Relaxed structures: YTaO4

In YTaO4, every Y atom was replaced by Al, Sc, La or Lu. Each began in the structure of YTaO4, and the atoms and the lattice relaxed within its symmetry.

AlTaO4 (P-4m2), unstable to distortion according to a learned potential, relaxed in PBEsol (VASP):
{"group": "P-4m2", "cell": {"a": 3.386, "c": 5.107}, "sites": [["Al", "1a", 0, 0, 0], ["O", "2g", 0, 0.5, 0.1733], ["O", "2g", 0, 0.5, 0.6733], ["Ta", "1c", 0.5, 0.5, 0.5]]}

ScTaO4 (P-4m2), held on the lattice of YTaO4, relaxed in PBEsol (VASP):
{"group": "P-4m2", "cell": {"a": 3.556, "c": 5.336}, "sites": [["O", "2g", 0, 0.5, 0.2005], ["O", "2g", 0, 0.5, 0.6652], ["Sc", "1a", 0, 0, 0], ["Ta", "1c", 0.5, 0.5, 0.5]]}
